Crystal record: K5NaSb2O8 (P2)

This crystal was built from K3SbO4 (P2/c) by replacing 16.7% of the K by Na in an ordered pattern.

The geometry is from PBEsol (VASP, 520 eV cutoff) under symmetry constraints. Single-point runs followed with the hybrid HSE06@PBE (GPAW). Values from the machine-learned potential MACE-MPA-0+D3(BJ) follow a separate relaxation.

Computing times, on virtual CPUs of a shared server
Method | k-points | One run
PBEsol (VASP) | 4×3×5 | not given
HSE06@PBE (GPAW) | 2×2×3 | 3.1 min on 6 CPUs
MACE-MPA-0+D3(BJ) | n/a | under 1 s on 1 CPU
One run is the wall time to compute the 16-atom cell from scratch, at fixed geometry with those k-points, plus any analysis of its bands, orbitals and charges, which differs between methods.

The crystal is monoclinic (P2). Its primitive cell in extended XYZ format, in Å:
16
Lattice="6.3017 0 0.1401 0 7.426 0 -1.6104 0 5.417" pbc="T T T"
O 2.622 6.915 5.399
O 1.265 6.915 2.867
O 0.832 2.314 3.186
O 3.054 2.314 5.08
O 3.837 5.343 2.313
O 1.659 5.343 0.535
O 1.998 0.773 0.11
O 3.498 0.773 2.739
Na -1.208 2.063 4.063
K -0.403 4.184 1.354
K 2.748 3.009 1.424
K 1.943 4.636 4.133
K -0.403 0.731 1.354
K -1.208 6.431 4.063
Sb 1.943 0.971 4.133
Sb 2.748 6.693 1.424

Property | Method and value
Band gap (eV) | PBEsol gives 1.87, HSE06@PBE gives 3.55
Formation energy (eV/atom) | PBEsol gives −1.640, MACE-MPA-0+D3(BJ) gives −1.804
Volume per atom (Å³) | PBEsol gives 15.95, MACE-MPA-0+D3(BJ) gives 16.07
Bulk modulus (GPa) | MACE-MPA-0+D3(BJ) gives 57
Harmonic-mean electron mass (m_e) | PBEsol gives 0.416

In PBEsol the gap is nearly direct; the valence edge is mainly O p; the conduction edge is mainly O p, Sb s and O s.

At 0 K, MACE-MPA-0+D3(BJ) finds no imaginary vibration in a supercell of 64 atoms.